Relaxed structures: Ca4Pt3Ag

Films of Ca4Pt3Ag with (10-10) faces were cut to different thicknesses. Each has the bulk's composition, and bare surfaces. Indices refer to the conventional cell of the ordered crystal (R-3m). On the cubic axes of the simpler crystal in which Ag and Pt aren't told apart, (10-10) is of the type {211}. The in-plane lattice was held at the bulk's, and all atoms relaxed.

Ca4Pt3Ag (R-3m), relaxed in PBEsol:
{"group": "R-3m", "cell": {"a": 4.917, "c": 24.094}, "sites": [["Ag", "3b", 0, 0, 0.5], ["Ca", "6c", 0, 0, 0.1214], ["Ca", "6c", 0, 0, 0.3715], ["Pt", "3a", 0, 0, 0], ["Pt", "6c", 0, 0, 0.2471]]}

The (10-10) surface of Ca4Pt3Ag (R-3m), 4.3 Å film, relaxed in r2SCAN:
24
Lattice="4.9666 0 0 0 24.3498 0 0 0 15.8392" pbc="T T F"
Ca 2.483 4.833 6.066
Ag 2.483 20.827 6.249
Ca 2.483 16.276 6.279
Ca 2.483 23.836 6.285
Pt 2.483 7.869 6.613
Ca 2.483 10.695 6.86
Ca 0 19.209 7.147
Pt 0 22.247 7.131
Pt 2.483 2.256 7.261
Ca 0 7.332 7.6
Pt 2.483 13.91 7.784
Ag 0 4.058 7.92
Pt 0 16.233 7.92
Pt 2.483 18.557 8.055
Ca 0 0.785 8.239
Pt 2.483 5.861 8.578
Pt 0 10.219 8.708
Ca 0 13.257 8.693
Ca 2.483 21.771 8.98
Pt 2.483 0.248 9.227
Ca 2.483 8.631 9.555
Ag 2.483 11.639 9.59
Ca 2.483 16.191 9.56
Ca 2.483 3.284 9.774

The (10-10) surface of Ca4Pt3Ag (R-3m), 4.3 Å film, relaxed in PBEsol:
24
Lattice="4.9172 0 0 0 24.0937 0 0 0 15.8392" pbc="T T F"
Ca 2.459 4.814 5.819
Ca 2.459 16.086 6.279
Ag 2.459 20.718 6.389
Ca 2.459 23.698 6.369
Pt 2.459 7.685 6.637
Ca 2.459 10.512 6.773
Ca 0 19.064 7.143
Pt 0 22.122 7.249
Pt 2.459 2.543 7.461
Ca 0 7.133 7.577
Pt 2.459 13.801 7.848
Ag 0 4.016 7.92
Pt 0 16.062 7.92
Pt 2.459 18.324 7.991
Ca 0 0.898 8.263
Pt 2.459 5.488 8.378
Pt 0 10.003 8.59
Ca 0 13.061 8.697
Ca 2.459 21.613 9.066
Pt 2.459 0.346 9.203
Ca 2.459 8.427 9.47
Ag 2.459 11.407 9.45
Ca 2.459 16.039 9.56
Ca 2.459 3.217 10.02

The (10-10) surface of Ca4Pt3Ag (R-3m), 5.7 Å film, relaxed in r2SCAN:
32
Lattice="4.9666 0 0 0 24.3498 0 0 0 17.2589" pbc="T T F"
Ca 2.483 4.582 6.299
Ag 2.483 19.882 6.333
Ca 2.483 16.554 6.447
Ca 2.483 10.517 6.531
Pt 2.483 7.582 6.641
Ca 2.483 23.039 6.622
Pt 2.483 13.615 6.721
Pt 2.483 1.708 6.758
Ca 0 7.472 7.687
Ca 0 13.374 7.749
Ca 0 1.133 7.82
Ca 0 19.389 7.762
Ag 0 4.31 8.138
Pt 0 16.436 8.086
Pt 0 10.407 8.401
Pt 0 22.445 8.379
Pt 2.483 5.826 8.858
Pt 2.483 18.138 8.88
Ag 2.483 11.924 9.121
Pt 2.483 24.147 9.172
Ca 2.483 15.1 9.439
Ca 2.483 2.859 9.51
Ca 2.483 21.194 9.497
Ca 2.483 8.762 9.572
Pt 0 2.619 10.538
Pt 0 14.526 10.501
Pt 0 8.652 10.618
Ca 0 17.545 10.637
Ca 0 5.716 10.728
Ca 0 24.029 10.812
Ag 0 20.701 10.926
Ca 0 11.651 10.96

The (10-10) surface of Ca4Pt3Ag (R-3m), 5.7 Å film, relaxed in PBEsol:
32
Lattice="4.9172 0 0 0 24.0937 0 0 0 17.2589" pbc="T T F"
Ca 2.459 4.556 6.31
Ag 2.459 19.718 6.43
Ca 2.459 10.427 6.534
Ca 2.459 16.404 6.476
Ca 2.459 22.83 6.596
Pt 2.459 7.521 6.666
Pt 2.459 13.497 6.742
Pt 2.459 1.715 6.785
Ca 0 7.376 7.715
Ca 0 1.132 7.83
Ca 0 13.22 7.76
Ca 0 19.163 7.808
Pt 0 16.25 8.126
Ag 0 4.258 8.152
Pt 0 22.231 8.35
Pt 0 10.296 8.405
Pt 2.459 5.766 8.854
Pt 2.459 17.926 8.909
Ag 2.459 11.804 9.107
Pt 2.459 23.906 9.133
Ca 2.459 14.93 9.429
Ca 2.459 2.842 9.499
Ca 2.459 8.687 9.543
Ca 2.459 20.993 9.451
Pt 0 2.566 10.517
Pt 0 14.347 10.474
Pt 0 8.541 10.592
Ca 0 5.636 10.725
Ca 0 17.326 10.663
Ag 0 20.438 10.829
Ca 0 23.752 10.783
Ca 0 11.506 10.949

The (10-10) surface of Ca4Pt3Ag (R-3m), 7.1 Å film, relaxed in r2SCAN:
40
Lattice="4.9666 0 0 0 24.3498 0 0 0 18.6785" pbc="T T F"
Ca 2.483 10.812 6.429
Ag 2.483 20.222 6.375
Ca 2.483 4.988 6.475
Ca 2.483 16.758 6.469
Ca 2.483 23.422 6.532
Pt 2.483 7.881 6.733
Pt 2.483 13.843 6.753
Pt 2.483 2.061 6.908
Ca 0 13.255 7.762
Pt 0 22.271 7.837
Ag 0 4.046 7.945
Ca 0 7.296 7.876
Ca 0 19.16 7.866
Ca 0 1.031 8.01
Pt 0 16.258 7.966
Pt 0 10.294 8.06
Ca 2.483 21.326 9.178
Pt 2.483 0 9.339
Pt 2.483 6.055 9.326
Ca 2.483 9.1 9.342
Ag 2.483 12.175 9.339
Ca 2.483 15.25 9.336
Pt 2.483 18.295 9.353
Ca 2.483 3.024 9.5
Pt 0 14.056 10.619
Pt 0 8.092 10.712
Ag 0 20.304 10.734
Ca 0 23.319 10.668
Pt 0 2.079 10.841
Ca 0 5.19 10.813
Ca 0 17.054 10.803
Ca 0 11.095 10.916
Pt 2.483 22.289 11.77
Pt 2.483 10.507 11.925
Pt 2.483 16.469 11.945
Ca 2.483 0.927 12.147
Ca 2.483 7.592 12.21
Ca 2.483 13.538 12.25
Ca 2.483 19.362 12.203
Ag 2.483 4.128 12.304

The (10-10) surface of Ca4Pt3Ag (R-3m), 7.1 Å film, relaxed in PBEsol:
40
Lattice="4.9172 0 0 0 24.0937 0 0 0 18.6785" pbc="T T F"
Ag 2.459 20.041 6.429
Ca 2.459 4.945 6.507
Ca 2.459 10.713 6.453
Ca 2.459 16.611 6.491
Ca 2.459 23.177 6.543
Pt 2.459 7.812 6.798
Pt 2.459 13.727 6.793
Pt 2.459 2.047 6.953
Ca 0 13.092 7.787
Pt 0 22.036 7.839
Ca 0 7.193 7.917
Ca 0 18.959 7.872
Ca 0 1.006 8.021
Ag 0 3.975 7.962
Pt 0 16.066 7.963
Pt 0 10.155 8.062
Ca 2.459 21.095 9.171
Pt 2.459 0 9.339
Pt 2.459 6.011 9.342
Ag 2.459 12.047 9.339
Ca 2.459 15.08 9.325
Pt 2.459 18.083 9.336
Ca 2.459 9.014 9.354
Ca 2.459 2.999 9.508
Pt 0 13.939 10.616
Pt 0 8.028 10.715
Ag 0 20.119 10.717
Ca 0 23.087 10.658
Pt 0 2.058 10.839
Ca 0 5.134 10.807
Ca 0 16.901 10.762
Ca 0 11.001 10.892
Pt 2.459 22.047 11.725
Pt 2.459 10.366 11.886
Pt 2.459 16.281 11.881
Ca 2.459 0.917 12.135
Ag 2.459 4.053 12.25
Ca 2.459 7.483 12.187
Ca 2.459 13.381 12.226
Ca 2.459 19.149 12.171
